Relaxed structures: Ni6BSi2

One point defect at a time was put into Ni6BSi2: B-on-Si antisite; Ni-on-Si antisite; B-on-Ni antisite (12-fold site). The perfect cell has 27 atoms. Its lattice was held, and the atoms relaxed.

A neutral B-on-Si antisite in Ni6BSi2 (P31m), 27-atom cell, relaxed in r2SCAN:
{"group": "R3", "cell": {"a": 10.521, "c": 8.449}, "sites": [["B", "3a", 0, 0, 0.6772], ["B", "9b", 0.0192, 0.3433, 0.1673], ["Ni", "9b", 0.0649, 0.8809, 0.8269], ["Ni", "9b", 0.0662, 0.8913, 0.5142], ["Ni", "9b", 0.0779, 0.8638, 0.1608], ["Ni", "9b", 0.1588, 0.4094, 0.6672], ["Ni", "9b", 0.1615, 0.4071, 0.35], ["Ni", "9b", 0.1667, 0.4155, 0.9842], ["Si", "3a", 0, 0, 0.0103], ["Si", "3a", 0, 0, 0.3147], ["Si", "9b", 0.0023, 0.6644, 0.3287]]}

A neutral B-on-Si antisite in Ni6BSi2 (P31m), 27-atom cell, relaxed in PBEsol:
{"group": "R3", "cell": {"a": 10.516, "c": 8.424}, "sites": [["B", "3a", 0, 0, 0.3458], ["B", "9b", 0.0198, 0.3432, 0.834], ["Ni", "9b", 0.0658, 0.88, 0.4933], ["Ni", "9b", 0.0666, 0.8921, 0.1819], ["Ni", "9b", 0.0783, 0.8643, 0.8268], ["Ni", "9b", 0.1586, 0.4094, 0.3332], ["Ni", "9b", 0.1618, 0.4069, 0.0176], ["Ni", "9b", 0.167, 0.4159, 0.6507], ["Si", "3a", 0, 0, 0.6748], ["Si", "3a", 0, 0, 0.9817], ["Si", "9b", 0.0019, 0.6708, 0.3284]]}

A neutral Ni-on-Si antisite in Ni6BSi2 (P31m), 27-atom cell, relaxed in r2SCAN:
{"group": "R3", "cell": {"a": 10.521, "c": 8.449}, "sites": [["B", "9b", 0.0214, 0.3443, 0.833], ["Ni", "3a", 0, 0, 0.6782], ["Ni", "9b", 0.0654, 0.8859, 0.166], ["Ni", "9b", 0.0718, 0.8619, 0.5064], ["Ni", "9b", 0.0818, 0.8576, 0.8289], ["Ni", "9b", 0.1539, 0.4068, 0.3296], ["Ni", "9b", 0.1639, 0.4147, 0.0183], ["Ni", "9b", 0.1661, 0.4201, 0.6502], ["Si", "3a", 0, 0, 0.3663], ["Si", "3a", 0, 0, 0.9597], ["Si", "9b", 0.0064, 0.6671, 0.9995]]}

A neutral Ni-on-Si antisite in Ni6BSi2 (P31m), 27-atom cell, relaxed in PBEsol:
{"group": "R3", "cell": {"a": 10.516, "c": 8.424}, "sites": [["B", "9b", 0.0218, 0.3445, 0.4997], ["Ni", "3a", 0, 0, 0.3447], ["Ni", "9b", 0.0661, 0.8863, 0.8327], ["Ni", "9b", 0.072, 0.8624, 0.1737], ["Ni", "9b", 0.0822, 0.8582, 0.495], ["Ni", "9b", 0.154, 0.4068, 0.9964], ["Ni", "9b", 0.1641, 0.4147, 0.6853], ["Ni", "9b", 0.1665, 0.4202, 0.3164], ["Si", "3a", 0, 0, 0.0328], ["Si", "3a", 0, 0, 0.6265], ["Si", "9b", 0.0066, 0.6672, 0.6661]]}

A neutral B-on-Ni antisite (12-fold site) in Ni6BSi2 (P31m), 27-atom cell, relaxed in r2SCAN (doubtful: the result may have an error that comes from the set-up or the analysis):
27
Lattice="-3.037 -5.2603 2.8165 6.0741 0 2.8165 -3.037 5.2603 2.8165" pbc="T T T"
Ni -0.975 -1.963 1.287
Ni 2.188 -0.138 1.287
B -0.028 0.048 1.481
Ni -1.217 2.107 1.501
Ni -2.319 -3.922 2.776
Ni -1.506 -0.039 2.846
Ni 4.556 0.047 2.776
Ni 0.787 1.285 2.846
B -2.587 4.48 2.815
Ni 0.749 -1.297 2.909
Si -3.01 1.607 2.941
Si 0.113 3.41 2.941
Ni 1.868 -3.235 4.136
Ni -1.238 -2.086 4.186
B -0.026 0.044 4.231
Ni 2.426 0.029 4.186
Ni -1.165 2.017 4.259
Ni -3.915 -0.308 4.39
Ni 2.224 3.236 4.39
Ni 0.753 -1.304 5.478
Si 0.012 -3.496 5.551
Si 3.021 -1.759 5.551
Ni -1.536 -0.056 5.63
Ni 0.816 1.302 5.63
Si -3.069 1.715 5.621
Si 0.049 3.515 5.621
B -0.011 0.019 6.939

A neutral B-on-Ni antisite (12-fold site) in Ni6BSi2 (P31m), 27-atom cell, relaxed in PBEsol (doubtful: the result may have an error that comes from the set-up or the analysis):
27
Lattice="-3.0356 -5.2578 2.8082 6.0712 0 2.8082 -3.0356 5.2578 2.8082" pbc="T T T"
Ni -0.966 -1.962 1.283
Ni 2.182 -0.145 1.283
B -0.027 0.046 1.478
Ni -1.218 2.11 1.501
Ni -2.322 -3.923 2.775
Ni -1.508 -0.039 2.837
Ni 4.558 0.049 2.775
Ni 0.787 1.287 2.837
B -2.573 4.456 2.809
Ni 0.75 -1.298 2.902
Si -3.01 1.607 2.924
Si 0.113 3.411 2.924
Ni 1.87 -3.238 4.121
Ni -1.231 -2.084 4.173
B -0.027 0.046 4.218
Ni 2.42 0.024 4.173
Ni -1.169 2.024 4.242
Ni -3.92 -0.301 4.376
Ni 2.221 3.244 4.376
Si 0.013 -3.496 5.541
Si 3.021 -1.759 5.541
Ni 0.752 -1.303 5.462
Ni -1.539 -0.054 5.608
Ni 0.816 1.306 5.608
Si -3.069 1.711 5.607
Si 0.052 3.514 5.607
B -0.014 0.024 6.921
